Relaxed structures: Sr2Au4AgGa3

One point defect at a time was put into Sr2Au4AgGa3: Ag-on-Ga antisite (4-fold site); Ag-on-Au antisite (site 1 of 3). The perfect cell has 30 atoms. Its lattice was held, and the atoms relaxed.

Sr2Au4AgGa3 (C222), relaxed in r2SCAN:
{"group": "C222", "cell": {"a": 6.367, "b": 6.369, "c": 10.776}, "sites": [["Ag", "2a", 0, 0, 0], ["Au", "2c", 0, 0.5, 0.5], ["Au", "2d", 0, 0, 0.5], ["Au", "4k", 0.25, 0.25, 0.1437], ["Ga", "2b", 0, 0.5, 0], ["Ga", "4k", 0.25, 0.25, 0.3792], ["Sr", "4k", 0.25, 0.25, 0.7485]]}

A neutral Ag-on-Ga antisite (4-fold site) in Sr2Au4AgGa3 (C222), 30-atom cell, relaxed in r2SCAN:
{"group": "C222", "cell": {"a": 6.369, "b": 19.102, "c": 10.776}, "sites": [["Ag", "2a", 0, 0, 0], ["Ag", "2b", 0, 0.5, 0], ["Ag", "4g", 0, 0.1554, 0], ["Au", "2c", 0, 0.5, 0.5], ["Au", "2d", 0, 0, 0.5], ["Au", "4h", 0, 0.1729, 0.5], ["Au", "4h", 0, 0.3287, 0.5], ["Au", "4k", 0.25, 0.25, 0.8715], ["Au", "8l", 0.2285, 0.4138, 0.1546], ["Ga", "4g", 0, 0.3367, 0], ["Ga", "4k", 0.25, 0.25, 0.6336], ["Ga", "8l", 0.2492, 0.0864, 0.3873], ["Sr", "4k", 0.25, 0.25, 0.2448], ["Sr", "8l", 0.2438, 0.0827, 0.7442]]}

A neutral Ag-on-Ga antisite (4-fold site) in Sr2Au4AgGa3 (C222), 30-atom cell, relaxed in PBEsol:
{"group": "C222", "cell": {"a": 6.302, "b": 18.896, "c": 10.741}, "sites": [["Ag", "2a", 0, 0, 0], ["Ag", "2b", 0, 0.5, 0], ["Ag", "4g", 0, 0.1553, 0], ["Au", "2c", 0, 0.5, 0.5], ["Au", "2d", 0, 0, 0.5], ["Au", "4h", 0, 0.173, 0.5], ["Au", "4h", 0, 0.3281, 0.5], ["Au", "4k", 0.25, 0.25, 0.8726], ["Au", "8l", 0.2305, 0.4147, 0.1543], ["Ga", "4g", 0, 0.3374, 0], ["Ga", "4k", 0.25, 0.25, 0.6362], ["Ga", "8l", 0.2496, 0.0866, 0.386], ["Sr", "4k", 0.25, 0.25, 0.2426], ["Sr", "8l", 0.2434, 0.0824, 0.7455]]}

A neutral Ag-on-Au antisite (site 1 of 3) in Sr2Au4AgGa3 (C222), 30-atom cell, relaxed in r2SCAN:
{"group": "C222", "cell": {"a": 6.369, "b": 19.102, "c": 10.776}, "sites": [["Ag", "2b", 0, 0.5, 0], ["Ag", "2d", 0, 0, 0.5], ["Ag", "4g", 0, 0.1784, 0], ["Au", "2c", 0, 0.5, 0.5], ["Au", "4h", 0, 0.1554, 0.5], ["Au", "4h", 0, 0.3406, 0.5], ["Au", "4k", 0.25, 0.25, 0.8363], ["Au", "8l", 0.2478, 0.0875, 0.1332], ["Ga", "2a", 0, 0, 0], ["Ga", "4g", 0, 0.3273, 0], ["Ga", "4k", 0.25, 0.25, 0.6009], ["Ga", "8l", 0.2454, 0.4202, 0.3685], ["Sr", "4k", 0.25, 0.25, 0.2621], ["Sr", "8l", 0.2488, 0.084, 0.7559]]}
